Relaxed structures: AlBP2

A uniaxial stress strained AlBP2 along [11-20]. Positive strain is tensile. Indices refer to the conventional cell of the ordered crystal (R3m). On the cubic axes of the simpler crystal in which B and Al aren't told apart, [11-20] is of the type <110>. The atoms and the rest of the lattice relaxed, so that the only stress is the imposed one.

AlBP2 (R3m), relaxed in PBEsol (GPAW):
{"group": "R3m", "cell": {"a": 3.507, "c": 17.874}, "sites": [["Al", "3a", 0, 0, 0.0019], ["B", "3a", 0, 0, 0.5017], ["P", "3a", 0, 0, 0.1346], ["P", "3a", 0, 0, 0.6117]]}

AlBP2 (R3m), relaxed in LDA (SIESTA):
{"group": "R3m", "cell": {"a": 3.494, "c": 17.781}, "sites": [["Al", "3a", 0, 0, 0.9982], ["B", "3a", 0, 0, 0.4984], ["P", "3a", 0, 0, 0.3878], ["P", "3a", 0, 0, 0.8656]]}

AlBP2 (R3m), -2% uniaxial strain along [11-20], relaxed in PBEsol (GPAW):
{"group": "Cm", "cell": {"a": 6.1, "b": 3.437, "c": 6.32, "beta": 109.02}, "sites": [["Al", "2a", 0.0009, 0, 0.0069], ["B", "2a", 0.0019, 0.5, 0.5051], ["P", "2a", 0.1127, 0.5, 0.8341], ["P", "2a", 0.1345, 0, 0.404]]}

AlBP2 (R3m), -2% uniaxial strain along [11-20], relaxed in LDA (SIESTA):
{"group": "Cm", "cell": {"a": 6.078, "b": 3.424, "c": 6.289, "beta": 109.06}, "sites": [["Al", "2a", 0.0007, 0, 0.0067], ["B", "2a", 0.0017, 0.5, 0.5048], ["P", "2a", 0.1131, 0.5, 0.8354], ["P", "2a", 0.1344, 0, 0.4031]]}

AlBP2 (R3m), -1% uniaxial strain along [11-20], relaxed in PBEsol (GPAW):
{"group": "Cm", "cell": {"a": 6.088, "b": 3.472, "c": 6.306, "beta": 108.9}, "sites": [["Al", "2a", 0.0014, 0, 0.0063], ["B", "2a", 0.0018, 0.5, 0.5051], ["P", "2a", 0.1122, 0.5, 0.8346], ["P", "2a", 0.1346, 0, 0.4039]]}

AlBP2 (R3m), -1% uniaxial strain along [11-20], relaxed in LDA (SIESTA):
{"group": "Cm", "cell": {"a": 6.065, "b": 3.459, "c": 6.275, "beta": 108.93}, "sites": [["Al", "2a", 0.0013, 0, 0.0061], ["B", "2a", 0.0017, 0.5, 0.5048], ["P", "2a", 0.1126, 0.5, 0.8359], ["P", "2a", 0.1344, 0, 0.4031]]}

AlBP2 (R3m), +1% uniaxial strain along [11-20], relaxed in PBEsol (GPAW):
{"group": "Cm", "cell": {"a": 6.061, "b": 3.542, "c": 6.278, "beta": 108.64}, "sites": [["Al", "2a", 0.0025, 0, 0.0052], ["B", "2a", 0.0016, 0.5, 0.5052], ["P", "2a", 0.1112, 0.5, 0.8357], ["P", "2a", 0.1347, 0, 0.4039]]}

AlBP2 (R3m), +1% uniaxial strain along [11-20], relaxed in LDA (SIESTA):
{"group": "Cm", "cell": {"a": 6.039, "b": 3.529, "c": 6.247, "beta": 108.66}, "sites": [["Al", "2a", 0.0024, 0, 0.005], ["B", "2a", 0.0015, 0.5, 0.5048], ["P", "2a", 0.1117, 0.5, 0.837], ["P", "2a", 0.1344, 0, 0.4031]]}

AlBP2 (R3m), +2% uniaxial strain along [11-20], relaxed in PBEsol (GPAW):
{"group": "Cm", "cell": {"a": 6.047, "b": 3.577, "c": 6.264, "beta": 108.5}, "sites": [["Al", "2a", 0.0031, 0, 0.0047], ["B", "2a", 0.0014, 0.5, 0.5052], ["P", "2a", 0.1108, 0.5, 0.8363], ["P", "2a", 0.1348, 0, 0.4039]]}

AlBP2 (R3m), +2% uniaxial strain along [11-20], relaxed in LDA (SIESTA):
{"group": "Cm", "cell": {"a": 6.026, "b": 3.564, "c": 6.232, "beta": 108.52}, "sites": [["Al", "2a", 0.0029, 0, 0.0044], ["B", "2a", 0.0014, 0.5, 0.5048], ["P", "2a", 0.1112, 0.5, 0.8376], ["P", "2a", 0.1344, 0, 0.4031]]}

AlBP2 (R3m), +2% uniaxial strain along [11-20], other dimensions held, relaxed in PBEsol (GPAW):
{"group": "Cm", "cell": {"a": 6.074, "b": 3.577, "c": 6.293, "beta": 108.77}, "sites": [["Al", "2a", 0.0032, 0, 0.0044], ["B", "2a", 0.0013, 0.5, 0.5055], ["P", "2a", 0.1111, 0.5, 0.8363], ["P", "2a", 0.1344, 0, 0.4038]]}

AlBP2 (R3m), +2% uniaxial strain along [11-20], other dimensions held, relaxed in LDA (SIESTA):
{"group": "Cm", "cell": {"a": 6.052, "b": 3.564, "c": 6.261, "beta": 108.8}, "sites": [["Al", "2a", 0.0031, 0, 0.0042], ["B", "2a", 0.0013, 0.5, 0.5052], ["P", "2a", 0.1116, 0.5, 0.8376], ["P", "2a", 0.134, 0, 0.403]]}
